Relaxed structures: Al2SiO5

In Al2SiO5, one Al atom in 16 (5-fold site) was replaced by Fe or As. All runs used one cell of 64 atoms, in which the atoms and the lattice relaxed.

Fe substituting for Al (5-fold site) in Al2SiO5 (Pnnm), 1 in 16, spin-polarized, relaxed in HSE06:
64
Lattice="7.8228 -0.0066 -5.5686 -7.8228 0.0066 -5.5686 -0.0067 7.9165 5.5686" pbc="T T T"
O 0.605 1.076 -8.356
O 3.118 0.779 -8.328
Si 2.002 1.945 -8.316
O 2.109 2.889 -6.999
Al -0.014 0.009 -6.912
O -1.803 1.074 -6.906
O 0.586 1.091 -5.569
Si -1.925 2.001 -5.569
O -3.31 2.884 -5.569
Al 1.005 2.862 -5.569
O 4.48 2.859 -5.569
O -0.807 3.172 -5.569
O 0.796 4.746 -5.569
Al -1.023 5.049 -5.569
Si 1.918 5.913 -5.569
O -0.614 6.812 -5.569
Al -0.014 0.009 -4.225
O -1.803 1.074 -4.231
O 6.022 1.052 -4.241
O 1.797 6.844 -4.233
Al -0.02 7.89 -4.215
O -5.633 2.908 -4.052
O 2.109 2.889 -4.138
Al -3.909 3.954 -4.12
Al 3.915 3.958 -4.135
O -2.118 5.022 -4.116
O 3.118 0.779 -2.81
Al -2.893 1.107 -2.776
O 0.605 1.076 -2.781
Al 4.93 1.1 -2.792
Si 2.002 1.945 -2.821
O -3.296 2.878 -2.768
O 4.527 2.871 -2.801
O 3.324 5.044 -2.789
O -4.499 5.051 -2.779
Si -2.006 5.957 -2.785
Si 5.817 5.951 -2.784
Al -4.927 6.817 -2.786
O -0.611 6.835 -2.779
Al 2.896 6.811 -2.782
O -3.113 7.135 -2.786
O 2.19 2.902 -1.517
O 5.705 5.015 -1.452
Al 3.913 3.947 -1.449
Al -3.908 3.964 -1.433
O -2.13 5.035 -1.448
O -1.801 1.058 -1.328
O -6.026 6.851 -1.336
O 1.802 6.859 -1.334
O 0.581 1.027 0
Si -1.945 1.998 0
Fe 1.045 2.849 0
O -0.868 3.197 0
O 0.758 4.813 0
O -4.515 5.042 0
O 3.29 5.019 0
Al -1.042 5.083 0
Si 1.921 5.932 0
O -0.635 6.859 0
O 1.802 6.859 1.334
O -2.13 5.035 1.448
O -0.611 6.835 2.779
O -3.113 7.135 2.786
Al -0.02 7.89 4.215

Fe substituting for Al (5-fold site) in Al2SiO5 (Pnnm), 1 in 16, spin-polarized, relaxed in PBEsol:
64
Lattice="7.8276 -0.0036 -5.5923 -7.8276 0.0036 -5.5923 -0.0037 7.9341 5.5923" pbc="T T T"
O 3.119 0.781 -8.366
O 0.597 1.086 -8.391
Si 2.003 1.96 -8.354
O 2.118 2.909 -7.028
Al -0.011 0.005 -6.942
O -1.796 1.063 -6.938
O 0.591 1.095 -5.592
Si -1.921 1.995 -5.592
O -3.318 2.88 -5.592
Al 1.009 2.869 -5.592
O 4.477 2.857 -5.592
O -0.806 3.181 -5.592
O 0.797 4.755 -5.592
Al -1.026 5.059 -5.592
Si 1.917 5.936 -5.592
O -0.615 6.827 -5.592
O 6.035 1.045 -4.257
Al -0.011 0.005 -4.242
O -1.796 1.063 -4.247
O 2.118 2.909 -4.157
Al 3.918 3.968 -4.154
O 1.79 6.874 -4.249
Al -0.021 7.907 -4.228
O -5.63 2.927 -4.072
Al -3.906 3.964 -4.14
O -2.124 5.021 -4.136
O 3.119 0.781 -2.819
Al -2.891 1.107 -2.789
O 0.597 1.086 -2.793
Al 4.937 1.104 -2.803
Si 2.003 1.96 -2.831
O -3.292 2.882 -2.78
O 4.535 2.878 -2.812
O -4.503 5.064 -2.791
O 3.325 5.06 -2.801
Si -2.008 5.961 -2.795
Si 5.819 5.957 -2.797
Al -4.932 6.834 -2.798
O -0.601 6.838 -2.79
Al 2.895 6.83 -2.794
O -3.113 7.153 -2.798
O 2.198 2.924 -1.52
Al 3.921 3.961 -1.452
O -2.138 5.033 -1.451
O 5.704 5.018 -1.456
Al -3.91 3.971 -1.438
O -1.792 1.048 -1.335
O -6.037 6.878 -1.343
O 1.796 6.886 -1.342
O 0.585 1.036 0
Si -1.939 1.995 0
Fe 1.062 2.849 0
O -0.864 3.205 0
O 0.761 4.816 0
O 3.307 5.044 0
O -4.51 5.061 0
Al -1.04 5.087 0
Si 1.921 5.95 0
O -0.637 6.869 0
O 1.796 6.886 1.342
O -2.138 5.033 1.451
O -0.601 6.838 2.79
O -3.113 7.153 2.798
Al -0.021 7.907 4.228

Fe substituting for Al (5-fold site) in Al2SiO5 (Pnnm), 1 in 16, spin-polarized, relaxed in r2SCAN:
64
Lattice="7.8208 -0.0052 -5.5714 -7.8208 0.0052 -5.5714 -0.0053 7.9179 5.5714" pbc="T T T"
O 0.599 1.082 -8.361
O 3.115 0.782 -8.331
Si 1.997 1.949 -8.321
O 2.111 2.895 -7.002
Al -0.012 0.007 -6.915
O -1.799 1.07 -6.909
O 0.595 1.09 -5.571
Si -1.927 1.998 -5.571
O -3.313 2.879 -5.571
Al 1.005 2.864 -5.571
O 4.473 2.853 -5.571
O -0.808 3.17 -5.571
O 0.798 4.75 -5.571
Al -1.023 5.049 -5.571
Si 1.922 5.918 -5.571
O -0.622 6.815 -5.571
Al -0.012 0.007 -4.227
O 6.025 1.048 -4.243
O -1.799 1.07 -4.233
O 1.794 6.851 -4.235
Al -0.022 7.892 -4.215
O -5.625 2.913 -4.053
O 2.111 2.895 -4.14
Al -3.906 3.955 -4.122
Al 3.913 3.958 -4.137
O -2.119 5.018 -4.118
O 3.115 0.782 -2.811
Al -2.891 1.106 -2.778
O 0.599 1.082 -2.782
Al 4.929 1.101 -2.793
Si 1.997 1.949 -2.822
O -3.286 2.879 -2.769
O 4.535 2.874 -2.802
O 3.316 5.045 -2.791
O -4.505 5.05 -2.78
Si 5.82 5.949 -2.786
Si -2 5.955 -2.785
Al -4.925 6.819 -2.787
O -0.604 6.83 -2.78
Al 2.895 6.813 -2.784
O -3.109 7.134 -2.787
O 2.195 2.908 -1.519
O 5.702 5.013 -1.453
Al -3.908 3.964 -1.434
Al 3.915 3.95 -1.449
O -2.132 5.032 -1.448
O -1.796 1.053 -1.329
O -6.026 6.856 -1.336
O 1.799 6.865 -1.335
O 0.589 1.026 0
Si -1.947 1.995 0
Fe 1.05 2.848 0
O -0.872 3.196 0
O 0.759 4.816 0
O -4.508 5.047 0
O 3.297 5.028 0
Al -1.04 5.081 0
Si 1.925 5.935 0
O -0.642 6.86 0
O 1.799 6.865 1.335
O -2.132 5.032 1.448
O -0.604 6.83 2.78
O -3.109 7.134 2.787
Al -0.022 7.892 4.215

Fe substituting for Al (5-fold site) in Al2SiO5 (Pnnm), 1 in 16, spin-polarized, relaxed in r2SCAN+rVV10:
64
Lattice="7.795 -0.0043 -5.5651 -7.795 0.0043 -5.5651 -0.0044 7.9019 5.5651" pbc="T T T"
O 0.59 1.087 -8.351
O 3.104 0.783 -8.323
Si 1.988 1.951 -8.312
O 2.107 2.897 -6.995
Al -0.011 0.006 -6.908
O -1.79 1.06 -6.902
O 0.599 1.088 -5.565
Si -1.922 1.988 -5.565
O 4.451 2.84 -5.565
O -3.309 2.865 -5.565
Al 1.004 2.859 -5.565
O -0.806 3.162 -5.565
O 0.797 4.742 -5.565
Al -1.02 5.038 -5.565
Si 1.917 5.912 -5.565
O -0.625 6.801 -5.565
Al -0.011 0.006 -4.222
O 6.008 1.039 -4.237
O -1.79 1.06 -4.228
O 1.786 6.844 -4.23
Al -0.021 7.875 -4.21
O 2.107 2.897 -4.136
Al -3.891 3.948 -4.118
Al 3.9 3.95 -4.133
O -2.114 5.001 -4.114
O -5.605 2.915 -4.048
O 3.104 0.783 -2.807
Al -2.88 1.102 -2.775
O 0.59 1.087 -2.779
Al 4.915 1.098 -2.79
Si 1.988 1.951 -2.818
O -3.268 2.873 -2.766
O 4.527 2.868 -2.799
O -4.495 5.04 -2.777
O 3.3 5.036 -2.788
Si -1.991 5.937 -2.782
Si 5.804 5.933 -2.783
Al -4.91 6.806 -2.784
O -0.593 6.807 -2.776
Al 2.885 6.802 -2.781
O -3.097 7.118 -2.784
O 2.19 2.911 -1.517
O 5.681 4.996 -1.451
Al 3.904 3.944 -1.447
Al -3.895 3.955 -1.432
O -2.127 5.014 -1.446
O -1.787 1.044 -1.328
O -6.009 6.849 -1.335
O 1.79 6.859 -1.334
O 0.593 1.023 0
Si -1.942 1.985 0
Fe 1.049 2.842 0
O -0.87 3.187 0
O 0.759 4.807 0
O -4.486 5.044 0
O 3.295 5.026 0
Al -1.038 5.069 0
Si 1.921 5.928 0
O -0.645 6.846 0
O 1.79 6.859 1.334
O -2.127 5.014 1.446
O -0.593 6.807 2.776
O -3.097 7.118 2.784
Al -0.021 7.875 4.21

As substituting for Al (5-fold site) in Al2SiO5 (Pnnm), 1 in 16, relaxed in HSE06:
64
Lattice="7.8689 -0.0301 -5.5784 -7.8689 0.0301 -5.5784 -0.0305 7.9521 5.5784" pbc="T T T"
O 0.628 1.061 -8.373
O 3.157 0.754 -8.256
Si 2.039 1.913 -8.282
O 2.104 2.899 -6.998
Al -0.046 0.029 -6.919
O -1.814 1.116 -6.926
O 0.573 1.11 -5.578
Si -1.937 2.034 -5.578
Si 5.853 1.981 -5.578
O 4.452 2.843 -5.578
O -3.315 2.923 -5.578
Al 0.995 2.888 -5.578
O -0.815 3.203 -5.578
O 0.79 4.778 -5.578
Al -1.042 5.078 -5.578
Si 1.927 5.932 -5.578
O -0.62 6.843 -5.578
O 6.052 1.038 -4.258
Al -0.046 0.029 -4.238
O -1.814 1.116 -4.231
O 2.104 2.899 -4.159
O 1.806 6.866 -4.237
Al -0.026 7.894 -4.208
Al -3.948 3.963 -4.121
Al 3.929 3.967 -4.142
O -2.146 5.069 -4.128
O -5.569 2.862 -4.013
O 3.157 0.754 -2.9
Si 2.039 1.913 -2.875
Al -2.906 1.128 -2.769
O 0.628 1.061 -2.784
Al 4.963 1.098 -2.81
O -3.298 2.906 -2.754
O 4.571 2.876 -2.824
O -4.53 5.081 -2.789
O 3.338 5.051 -2.789
Si -2.047 5.997 -2.79
Si 5.822 5.967 -2.788
Al 2.904 6.822 -2.77
Al -4.965 6.852 -2.808
O -0.645 6.874 -2.778
O -3.147 7.18 -2.77
O 2.3 2.832 -1.565
Al 3.921 3.933 -1.458
O -2.178 5.077 -1.452
Al -3.94 3.998 -1.436
O 5.723 5.039 -1.45
O -1.816 1.068 -1.32
O -6.063 6.896 -1.341
O 1.803 6.883 -1.335
O 0.611 0.99 0
As 1.009 2.821 0
O -0.968 3.235 0
O 0.661 4.95 0
O 3.24 4.984 0
O -4.557 5.075 0
Al -1.105 5.158 0
Si 1.903 5.958 0
O -0.739 6.952 0
O 1.803 6.883 1.335
O -2.178 5.077 1.452
O -0.645 6.874 2.778
O -3.147 7.18 2.77
Al -0.026 7.894 4.208

As substituting for Al (5-fold site) in Al2SiO5 (Pnnm), 1 in 16, relaxed in PBEsol:
64
Lattice="7.8707 -0.0238 -5.6039 -7.8707 0.0238 -5.6039 -0.0241 7.9697 5.6039" pbc="T T T"
O 0.618 1.075 -8.412
O 3.154 0.76 -8.309
Si 2.036 1.933 -8.326
Al -0.034 0.021 -6.953
O -1.807 1.1 -6.959
O 2.117 2.916 -7.027
O 0.581 1.11 -5.604
Si -1.933 2.023 -5.604
Si 5.865 1.981 -5.604
O 4.452 2.842 -5.604
O -3.321 2.917 -5.604
Al 1.002 2.892 -5.604
O -0.813 3.207 -5.604
O 0.792 4.782 -5.604
Al -1.042 5.082 -5.604
Si 1.925 5.953 -5.604
O -0.631 6.849 -5.604
Al -0.034 0.021 -4.255
O 6.065 1.034 -4.275
O 1.8 6.888 -4.254
O -1.807 1.1 -4.249
O 2.117 2.916 -4.181
Al 3.927 3.975 -4.163
Al -0.031 7.913 -4.23
Al -3.931 3.978 -4.14
O -2.152 5.062 -4.148
O -5.57 2.902 -4.025
O 3.154 0.76 -2.899
Si 2.036 1.933 -2.882
Al -2.902 1.128 -2.784
O 0.618 1.075 -2.796
Al 4.969 1.104 -2.82
O -3.29 2.909 -2.767
O 4.581 2.885 -2.837
O -4.525 5.096 -2.8
O 3.346 5.072 -2.804
Si -2.047 6 -2.802
Si 5.824 5.976 -2.802
Al 2.904 6.844 -2.788
Al -4.966 6.868 -2.816
O -0.632 6.876 -2.791
O -3.143 7.198 -2.789
O 2.301 2.878 -1.579
Al 3.94 3.955 -1.464
O 5.719 5.039 -1.456
O -2.179 5.077 -1.455
Al -3.944 3.999 -1.441
O -6.071 6.912 -1.35
O -1.806 1.058 -1.329
O 1.795 6.911 -1.344
O 0.605 0.979 0
As 1.015 2.844 0
O -0.963 3.248 0
O 0.677 4.941 0
O 3.263 5.016 0
O -4.549 5.088 0
Al -1.103 5.166 0
Si 1.911 5.98 0
O -0.723 6.956 0
O 1.795 6.911 1.344
O -2.179 5.077 1.455
O -0.632 6.876 2.791
O -3.143 7.198 2.789
Al -0.031 7.913 4.23

As substituting for Al (5-fold site) in Al2SiO5 (Pnnm), 1 in 16, relaxed in r2SCAN:
64
Lattice="7.8668 -0.0275 -5.5808 -7.8668 0.0275 -5.5808 -0.0279 7.9538 5.5808" pbc="T T T"
O 0.623 1.068 -8.378
O 3.154 0.758 -8.258
Si 2.034 1.918 -8.288
O 2.106 2.906 -7.003
Al -0.037 0.024 -6.922
O -1.81 1.111 -6.929
O 0.585 1.108 -5.581
Si -1.937 2.03 -5.581
Si 5.848 1.979 -5.581
O 4.444 2.835 -5.581
O -3.315 2.92 -5.581
Al 0.997 2.889 -5.581
O -0.814 3.201 -5.581
O 0.792 4.782 -5.581
Al -1.04 5.077 -5.581
Si 1.931 5.938 -5.581
O -0.63 6.845 -5.581
O 6.056 1.035 -4.259
Al -0.037 0.024 -4.24
O -1.81 1.111 -4.233
O 2.106 2.906 -4.159
O 1.805 6.872 -4.238
Al -0.031 7.898 -4.21
Al -3.939 3.967 -4.123
Al 3.925 3.968 -4.144
O -2.147 5.065 -4.13
O -5.557 2.866 -4.015
O 3.154 0.758 -2.904
Si 2.034 1.918 -2.874
Al -2.904 1.127 -2.772
O 0.623 1.068 -2.783
Al 4.963 1.099 -2.809
O -3.289 2.907 -2.756
O 4.578 2.879 -2.825
O -4.536 5.081 -2.791
O 3.331 5.054 -2.79
Si -2.041 5.995 -2.79
Si 5.826 5.967 -2.791
Al 2.904 6.826 -2.772
Al -4.963 6.854 -2.809
O -0.637 6.869 -2.779
O -3.142 7.179 -2.772
O 2.309 2.839 -1.566
Al 3.927 3.94 -1.457
O 5.72 5.038 -1.451
O -2.179 5.075 -1.452
Al -3.942 3.995 -1.437
O -1.811 1.062 -1.321
O -6.061 6.899 -1.342
O 1.797 6.89 -1.336
O 0.615 0.983 0
As 1.007 2.82 0
O -0.976 3.236 0
O 0.665 4.951 0
O 3.248 4.997 0
O -4.55 5.078 0
Al -1.105 5.157 0
Si 1.907 5.962 0
O -0.739 6.952 0
O 1.797 6.89 1.336
O -2.179 5.075 1.452
O -0.637 6.869 2.779
O -3.142 7.179 2.772
Al -0.031 7.898 4.21

As substituting for Al (5-fold site) in Al2SiO5 (Pnnm), 1 in 16, relaxed in r2SCAN+rVV10:
64
Lattice="7.841 -0.0264 -5.5735 -7.841 0.0264 -5.5735 -0.0267 7.9367 5.5735" pbc="T T T"
O 0.614 1.074 -8.368
Si 2.025 1.92 -8.279
O 3.143 0.759 -8.242
O 2.101 2.91 -6.996
Al -0.033 0.022 -6.913
O -1.799 1.101 -6.921
O 0.591 1.105 -5.574
Si -1.93 2.019 -5.574
Si 5.826 1.97 -5.574
O 4.419 2.819 -5.574
O -3.308 2.907 -5.574
Al 0.996 2.885 -5.574
O -0.811 3.193 -5.574
O 0.791 4.774 -5.574
Al -1.037 5.065 -5.574
Si 1.927 5.932 -5.574
O -0.635 6.83 -5.574
O 6.04 1.025 -4.254
Al -0.033 0.022 -4.234
O -1.799 1.101 -4.226
O 2.101 2.91 -4.151
O 1.797 6.865 -4.232
Al -0.033 7.882 -4.204
Al -3.92 3.961 -4.119
Al 3.91 3.959 -4.139
O -2.144 5.047 -4.125
O -5.535 2.863 -4.014
O 3.143 0.759 -2.905
Si 2.025 1.92 -2.868
Al -2.892 1.123 -2.768
O 0.614 1.074 -2.779
Al 4.949 1.096 -2.805
O -3.271 2.9 -2.752
O 4.57 2.874 -2.822
O 3.314 5.044 -2.785
O -4.527 5.07 -2.788
Si -2.032 5.977 -2.785
Si 5.809 5.95 -2.788
Al -4.948 6.841 -2.805
O -0.627 6.845 -2.776
Al 2.893 6.814 -2.768
O -3.13 7.162 -2.767
O 2.306 2.837 -1.559
Al 3.921 3.935 -1.455
Al -3.931 3.986 -1.435
O 5.697 5.021 -1.448
O -2.176 5.057 -1.45
O -1.801 1.051 -1.32
O -6.044 6.892 -1.341
O 1.785 6.883 -1.335
O 0.621 0.978 0
As 1.007 2.814 0
O -0.978 3.229 0
O 0.665 4.94 0
O 3.247 4.996 0
O -4.528 5.074 0
Al -1.103 5.142 0
Si 1.902 5.954 0
O -0.741 6.935 0
O 1.785 6.883 1.335
O -2.176 5.057 1.45
O -0.627 6.845 2.776
O -3.13 7.162 2.767
Al -0.033 7.882 4.204
